Relaxed structures: La2Ir3CuP4

In La2Ir3CuP4, one Ir atom in 9 (4-fold site) was replaced by Mn or Ag. All runs used one cell of 30 atoms, in which the atoms and the lattice relaxed.

La2Ir3CuP4 (C222), relaxed in r2SCAN:
{"group": "C222", "cell": {"a": 6.004, "b": 6.005, "c": 9.473}, "sites": [["Cu", "2b", 0, 0.5, 0], ["Ir", "2a", 0, 0, 0], ["Ir", "4k", 0.25, 0.25, 0.3901], ["La", "4k", 0.25, 0.25, 0.7466], ["P", "2c", 0, 0.5, 0.5], ["P", "2d", 0, 0, 0.5], ["P", "4k", 0.25, 0.25, 0.1329]]}

La2Ir3CuP4 (started in C222), relaxed in PBEsol (doubtful: it relaxed to a cell whose proportions differ from the given one's by over 8%):
{"group": "P-4m2", "cell": {"a": 4.202, "c": 9.424}, "sites": [["Cu", "1b", 0.5, 0.5, 0], ["Ir", "1a", 0, 0, 0], ["Ir", "2g", 0, 0.5, 0.3881], ["La", "2g", 0, 0.5, 0.7468], ["P", "1c", 0.5, 0.5, 0.5], ["P", "1d", 0, 0, 0.5], ["P", "2g", 0, 0.5, 0.1331]]}

Mn substituting for Ir (4-fold site) in La2Ir3CuP4 (C222), 1 in 9, spin-polarized, relaxed in r2SCAN:
{"group": "C222", "cell": {"a": 6.028, "b": 17.999, "c": 9.518}, "sites": [["Cu", "2b", 0, 0.5, 0], ["Cu", "4g", 0, 0.1653, 0], ["Ir", "4g", 0, 0.3259, 0], ["Ir", "4k", 0.25, 0.25, 0.3887], ["Ir", "8l", 0.2499, 0.0834, 0.6079], ["La", "4k", 0.25, 0.25, 0.7452], ["La", "8l", 0.2468, 0.4165, 0.2573], ["Mn", "2a", 0, 0, 0], ["P", "2c", 0, 0.5, 0.5], ["P", "2d", 0, 0, 0.5], ["P", "4h", 0, 0.167, 0.5], ["P", "4h", 0, 0.3332, 0.5], ["P", "4k", 0.25, 0.25, 0.1331], ["P", "8l", 0.2465, 0.4148, 0.865]]}

Mn substituting for Ir (4-fold site) in La2Ir3CuP4 (C222), 1 in 9, spin-polarized, relaxed in PBEsol (doubtful: it relaxed to a cell whose proportions differ from the given one's by over 8%):
{"group": "C222", "cell": {"a": 5.952, "b": 17.802, "c": 9.435}, "sites": [["Cu", "2b", 0, 0.5, 0], ["Cu", "4g", 0, 0.1658, 0], ["Ir", "4g", 0, 0.3283, 0], ["Ir", "4k", 0.25, 0.25, 0.3874], ["Ir", "8l", 0.2499, 0.0834, 0.6111], ["La", "4k", 0.25, 0.25, 0.7457], ["La", "8l", 0.2483, 0.417, 0.2545], ["Mn", "2a", 0, 0, 0], ["P", "2c", 0, 0.5, 0.5], ["P", "2d", 0, 0, 0.5], ["P", "4h", 0, 0.1667, 0.5], ["P", "4h", 0, 0.3333, 0.5], ["P", "4k", 0.25, 0.25, 0.1337], ["P", "8l", 0.249, 0.0834, 0.8677]]}

Ag substituting for Ir (4-fold site) in La2Ir3CuP4 (C222), 1 in 9, relaxed in r2SCAN:
{"group": "C222", "cell": {"a": 6.028, "b": 18.118, "c": 9.518}, "sites": [["Ag", "2a", 0, 0, 0], ["Cu", "2b", 0, 0.5, 0], ["Cu", "4g", 0, 0.1687, 0], ["Ir", "4g", 0, 0.3265, 0], ["Ir", "4k", 0.25, 0.25, 0.3895], ["Ir", "8l", 0.2492, 0.4166, 0.6071], ["La", "4k", 0.25, 0.25, 0.743], ["La", "8l", 0.2497, 0.0833, 0.2557], ["P", "2c", 0, 0.5, 0.5], ["P", "2d", 0, 0, 0.5], ["P", "4h", 0, 0.1667, 0.5], ["P", "4h", 0, 0.3329, 0.5], ["P", "4k", 0.25, 0.25, 0.1344], ["P", "8l", 0.2344, 0.4104, 0.8613]]}

Ag substituting for Ir (4-fold site) in La2Ir3CuP4 (C222), 1 in 9, relaxed in PBEsol (doubtful: it relaxed to a cell whose proportions differ from the given one's by over 8%):
{"group": "C222", "cell": {"a": 5.966, "b": 17.924, "c": 9.462}, "sites": [["Ag", "2a", 0, 0, 0], ["Cu", "2b", 0, 0.5, 0], ["Cu", "4g", 0, 0.1685, 0], ["Ir", "4g", 0, 0.3277, 0], ["Ir", "4k", 0.25, 0.25, 0.3878], ["Ir", "8l", 0.2492, 0.4166, 0.6093], ["La", "4k", 0.25, 0.25, 0.7435], ["La", "8l", 0.2496, 0.0832, 0.255], ["P", "2c", 0, 0.5, 0.5], ["P", "2d", 0, 0, 0.5], ["P", "4h", 0, 0.1667, 0.5], ["P", "4h", 0, 0.333, 0.5], ["P", "4k", 0.25, 0.25, 0.1346], ["P", "8l", 0.2361, 0.4109, 0.862]]}
